CuNb2O6 (P42/mnm)

CuNb2O6 was derived from CuTa2O6 (P42/mnm) by replacing Ta by Nb.

Method
Structure relaxed by r2SCAN in our DFT code. Relaxed separately: the hybrid HSE06 (our DFT code) and PBEsol (our DFT code).

Computing times, on virtual CPUs of a shared AMD EPYC server
Method | k-points | One run
r2SCAN (our DFT code) | 7×7×4 | 2.5 min on 1 CPU
r2SCAN (VASP) | 7×7×4 | not given
PBEsol (our DFT code) | 7×7×4 | 1.9 min on 1 CPU
r2SCAN+D3(BJ) (our DFT code) | 7×7×4 | 46 s on 2 CPUs
TASK (VASP) | 7×7×4 | not given
r2SCANh (our DFT code) | 4×4×2 | 70 s on 4 CPUs
HSE06 (our DFT code) | 7×7×4 | 44 s on 16 CPUs
PBEsol+DMFT (w2dynamics) | 8×8×4 | not given
One run is the wall time to compute the 18-atom cell from scratch, at fixed geometry with those k-points, plus any analysis of its bands, orbitals and charges, which differs between methods. Semilocal runs correct the energies, forces and stresses of r2SCANh (our DFT code) for a coarse k-mesh, and a single run's time leaves them out. DMFT's k-points and times are for primitive cells, which can have fewer atoms, and one run covers its bands and all the iterations of its loop.

A machine-learned potential finds that this structure, once disturbed, distorts and gains at least 15 meV per atom. Bulk CuNb2O6 was computed with parallel spins. At its relaxed geometry under PBEsol, one antiparallel start ends within 15 meV per magnetic atom, so the true order is left open.

Structure
{"space_group": "P42/mnm (No. 136)", "abc_angstrom": [4.77, 4.77, 8.996], "angles": [90, 90, 90], "sites": [["O", "4f", 0.3137, 0.3137, 0], ["O", "8j", 0.2993, 0.2993, 0.3294], ["Cu", "2a", 0, 0, 0], ["Nb", "4e", 0, 0, 0.3322]]}

Stability
At 0 K, the machine-learned potential PET-OMat-S finds it unstable, with imaginary vibration at the zone centre (down to 207i cm⁻¹).

Properties
Band gap (eV): r2SCAN gives 0.32, HSE06 gives 2.71, PBEsol gives 0.00
Formation energy (eV/atom): r2SCAN gives −2.370, HSE06 gives −2.250, PBEsol gives −2.180
Spin moment per atom (μB): r2SCAN gives 0.11, HSE06 gives 0.11, PBEsol gives 0.11
Volume per atom (Å³): r2SCAN gives 11.37, HSE06 gives 11.35, PBEsol gives 11.25
Harmonic-mean electron mass (m_e): r2SCAN gives 2.171, HSE06 gives 1.156
Harmonic-mean hole mass (m_e): r2SCAN gives 1.62, HSE06 gives 1.67

In r2SCAN the valence edge is mainly Cu d and O p; the conduction edge is mainly Cu d and Nb d. Dynamical mean-field theory (PBEsol+DMFT in w2dynamics; U = 9.4 eV and J = 0.98 eV on Cu d; a static U of 8 eV on O p) describes the paramagnet at 600 K. Such results depend on U and J, and a gap is typically 0.6 eV off. The paramagnet is an insulator, whose states are 45% Cu d just below the gap and 19% just above. It has a gap of about 2.4 eV and unscreened d moments of up to 0.9 μB.